Relaxed structures: Nb2O5

In Nb2O5, every O atom was replaced by S or Se. Each began in the structure of Nb2O5, and the atoms and the lattice relaxed within its symmetry.

Nb2O5 (C2/m), relaxed in PBEsol:
{"group": "C2/m", "cell": {"a": 28.669, "b": 3.798, "c": 17.653, "beta": 125.09}, "sites": [["Nb", "4i", 0.02, 0, 0.3698], ["Nb", "4i", 0.0613, 0, 0.1004], ["Nb", "4i", 0.0755, 0, 0.9032], ["Nb", "4i", 0.1125, 0, 0.6329], ["Nb", "4i", 0.1549, 0, 0.3706], ["Nb", "4i", 0.1578, 0.5, 0.1], ["Nb", "4i", 0.2083, 0, 0.9026], ["Nb", "4i", 0.248, 0, 0.6326], ["O", "4i", 0.0152, 0, 0.9406], ["O", "4i", 0.0191, 0.5, 0.3521], ["O", "4i", 0.025, 0, 0.7829], ["O", "4i", 0.052, 0, 0.6473], ["O", "4i", 0.066, 0, 0.5001], ["O", "4i", 0.0744, 0.5, 0.088], ["O", "4i", 0.0886, 0.5, 0.9452], ["O", "4i", 0.0913, 0, 0.3669], ["O", "4i", 0.1025, 0, 0.2234], ["O", "4i", 0.1239, 0.5, 0.6445], ["O", "4i", 0.1296, 0, 0.0737], ["O", "4i", 0.1451, 0, 0.9145], ["O", "4i", 0.1686, 0, 0.7801], ["O", "4i", 0.169, 0.5, 0.3593], ["O", "4i", 0.188, 0, 0.6382], ["O", "4i", 0.1955, 0.5, 0.2235], ["O", "4i", 0.208, 0, 0.501], ["O", "4i", 0.2147, 0.5, 0.0853], ["O", "4i", 0.2267, 0.5, 0.9387], ["O", "4i", 0.2297, 0, 0.3577]]}

Nb2O5 (C2/m), relaxed in r2SCAN:
{"group": "C2/m", "cell": {"a": 28.753, "b": 3.8, "c": 17.712, "beta": 125.08}, "sites": [["Nb", "4i", 0.0203, 0, 0.3707], ["Nb", "4i", 0.0613, 0, 0.1015], ["Nb", "4i", 0.0751, 0, 0.9024], ["Nb", "4i", 0.1122, 0, 0.6332], ["Nb", "4i", 0.1549, 0, 0.3715], ["Nb", "4i", 0.1583, 0.5, 0.1006], ["Nb", "4i", 0.2078, 0, 0.9021], ["Nb", "4i", 0.2476, 0, 0.6326], ["O", "4i", 0.015, 0, 0.9403], ["O", "4i", 0.0192, 0.5, 0.3529], ["O", "4i", 0.0246, 0, 0.7828], ["O", "4i", 0.0521, 0, 0.6481], ["O", "4i", 0.0652, 0, 0.5004], ["O", "4i", 0.0745, 0.5, 0.0887], ["O", "4i", 0.0886, 0.5, 0.9449], ["O", "4i", 0.0919, 0, 0.3689], ["O", "4i", 0.1019, 0, 0.2239], ["O", "4i", 0.1236, 0.5, 0.6443], ["O", "4i", 0.1299, 0, 0.0742], ["O", "4i", 0.1448, 0, 0.9134], ["O", "4i", 0.1688, 0, 0.7802], ["O", "4i", 0.1689, 0.5, 0.3596], ["O", "4i", 0.1875, 0, 0.6372], ["O", "4i", 0.1958, 0.5, 0.2236], ["O", "4i", 0.2082, 0, 0.5012], ["O", "4i", 0.2146, 0.5, 0.0854], ["O", "4i", 0.2266, 0.5, 0.9385], ["O", "4i", 0.2299, 0, 0.3581]]}

Nb2S5 (C2/m), relaxed in PBEsol:
{"group": "C2/m", "cell": {"a": 33.635, "b": 4.633, "c": 20.412, "beta": 125.79}, "sites": [["Nb", "4i", 0.0191, 0, 0.3693], ["Nb", "4i", 0.0657, 0, 0.1068], ["Nb", "4i", 0.0743, 0, 0.9041], ["Nb", "4i", 0.1136, 0, 0.634], ["Nb", "4i", 0.1521, 0, 0.3633], ["Nb", "4i", 0.1594, 0.5, 0.1002], ["Nb", "4i", 0.2102, 0, 0.9035], ["Nb", "4i", 0.2475, 0, 0.6315], ["S", "4i", 0.0092, 0, 0.7785], ["S", "4i", 0.0186, 0, 0.952], ["S", "4i", 0.0259, 0.5, 0.3561], ["S", "4i", 0.0375, 0, 0.4989], ["S", "4i", 0.0648, 0, 0.6827], ["S", "4i", 0.0764, 0, 0.2277], ["S", "4i", 0.0859, 0.5, 0.9439], ["S", "4i", 0.0936, 0.5, 0.1283], ["S", "4i", 0.1078, 0, 0.4155], ["S", "4i", 0.1221, 0.5, 0.634], ["S", "4i", 0.1297, 0, 0.0744], ["S", "4i", 0.1303, 0, 0.8677], ["S", "4i", 0.1644, 0.5, 0.3376], ["S", "4i", 0.167, 0, 0.583], ["S", "4i", 0.1873, 0, 0.7753], ["S", "4i", 0.2021, 0.5, 0.0499], ["S", "4i", 0.2225, 0, 0.3417], ["S", "4i", 0.223, 0, 0.4986], ["S", "4i", 0.2269, 0.5, 0.2279], ["S", "4i", 0.241, 0.5, 0.9405]]}

Nb2S5 (C2/m), relaxed in r2SCAN:
{"group": "C2/m", "cell": {"a": 34.593, "b": 4.628, "c": 21.377, "beta": 125.26}, "sites": [["Nb", "4i", 0.0272, 0, 0.3848], ["Nb", "4i", 0.0637, 0, 0.1056], ["Nb", "4i", 0.071, 0, 0.9051], ["Nb", "4i", 0.1152, 0, 0.6513], ["Nb", "4i", 0.1576, 0, 0.3743], ["Nb", "4i", 0.16, 0.5, 0.1027], ["Nb", "4i", 0.2085, 0, 0.9053], ["Nb", "4i", 0.2474, 0, 0.6333], ["S", "4i", 0.0132, 0, 0.786], ["S", "4i", 0.0177, 0, 0.9492], ["S", "4i", 0.0194, 0.5, 0.3505], ["S", "4i", 0.0481, 0, 0.5033], ["S", "4i", 0.0615, 0, 0.6775], ["S", "4i", 0.0838, 0.5, 0.1009], ["S", "4i", 0.0876, 0, 0.2263], ["S", "4i", 0.0896, 0.5, 0.945], ["S", "4i", 0.1043, 0, 0.4055], ["S", "4i", 0.124, 0.5, 0.6347], ["S", "4i", 0.1297, 0, 0.0786], ["S", "4i", 0.1385, 0, 0.8895], ["S", "4i", 0.1656, 0.5, 0.3438], ["S", "4i", 0.1734, 0, 0.5965], ["S", "4i", 0.1856, 0, 0.7796], ["S", "4i", 0.2044, 0.5, 0.0597], ["S", "4i", 0.2178, 0.5, 0.2284], ["S", "4i", 0.2204, 0, 0.4995], ["S", "4i", 0.2251, 0, 0.3494], ["S", "4i", 0.2372, 0.5, 0.9448]]}

Nb2Se5 (C2/m), relaxed in PBEsol:
{"group": "C2/m", "cell": {"a": 35.162, "b": 4.895, "c": 21.26, "beta": 125.91}, "sites": [["Nb", "4i", 0.0188, 0, 0.3665], ["Nb", "4i", 0.0673, 0, 0.1068], ["Nb", "4i", 0.0747, 0, 0.9054], ["Nb", "4i", 0.1141, 0, 0.6353], ["Nb", "4i", 0.1519, 0, 0.3607], ["Nb", "4i", 0.1581, 0.5, 0.097], ["Nb", "4i", 0.2109, 0, 0.9062], ["Nb", "4i", 0.2481, 0, 0.6333], ["Se", "4i", 0.0089, 0, 0.7761], ["Se", "4i", 0.0184, 0, 0.9526], ["Se", "4i", 0.0255, 0.5, 0.3684], ["Se", "4i", 0.0377, 0, 0.4999], ["Se", "4i", 0.0671, 0, 0.6903], ["Se", "4i", 0.075, 0, 0.2279], ["Se", "4i", 0.0846, 0.5, 0.9423], ["Se", "4i", 0.0972, 0.5, 0.1358], ["Se", "4i", 0.1073, 0, 0.4146], ["Se", "4i", 0.1175, 0.5, 0.6316], ["Se", "4i", 0.1284, 0, 0.8626], ["Se", "4i", 0.13, 0, 0.0726], ["Se", "4i", 0.164, 0.5, 0.3337], ["Se", "4i", 0.1664, 0, 0.5835], ["Se", "4i", 0.1877, 0, 0.7756], ["Se", "4i", 0.2009, 0.5, 0.0451], ["Se", "4i", 0.2217, 0, 0.3394], ["Se", "4i", 0.2237, 0, 0.4988], ["Se", "4i", 0.2279, 0.5, 0.2262], ["Se", "4i", 0.2437, 0.5, 0.9391]]}

Nb2Se5 (C2/m), relaxed in r2SCAN:
{"group": "C2/m", "cell": {"a": 35.993, "b": 4.879, "c": 21.975, "beta": 125.6}, "sites": [["Nb", "4i", 0.023, 0, 0.3762], ["Nb", "4i", 0.0646, 0, 0.1064], ["Nb", "4i", 0.0732, 0, 0.9058], ["Nb", "4i", 0.1142, 0, 0.6428], ["Nb", "4i", 0.154, 0, 0.3676], ["Nb", "4i", 0.1604, 0.5, 0.1023], ["Nb", "4i", 0.2095, 0, 0.9041], ["Nb", "4i", 0.2472, 0, 0.6316], ["Se", "4i", 0.011, 0, 0.7832], ["Se", "4i", 0.0186, 0, 0.9523], ["Se", "4i", 0.02, 0.5, 0.3462], ["Se", "4i", 0.0422, 0, 0.4992], ["Se", "4i", 0.0642, 0, 0.6819], ["Se", "4i", 0.0805, 0, 0.2281], ["Se", "4i", 0.0883, 0.5, 0.9466], ["Se", "4i", 0.0921, 0.5, 0.1216], ["Se", "4i", 0.1065, 0, 0.4129], ["Se", "4i", 0.1231, 0.5, 0.6296], ["Se", "4i", 0.13, 0, 0.0778], ["Se", "4i", 0.1351, 0, 0.8802], ["Se", "4i", 0.1649, 0.5, 0.3388], ["Se", "4i", 0.1697, 0, 0.5883], ["Se", "4i", 0.1862, 0, 0.7766], ["Se", "4i", 0.202, 0.5, 0.0513], ["Se", "4i", 0.2222, 0, 0.4986], ["Se", "4i", 0.2226, 0, 0.3434], ["Se", "4i", 0.2243, 0.5, 0.2289], ["Se", "4i", 0.2403, 0.5, 0.9427]]}
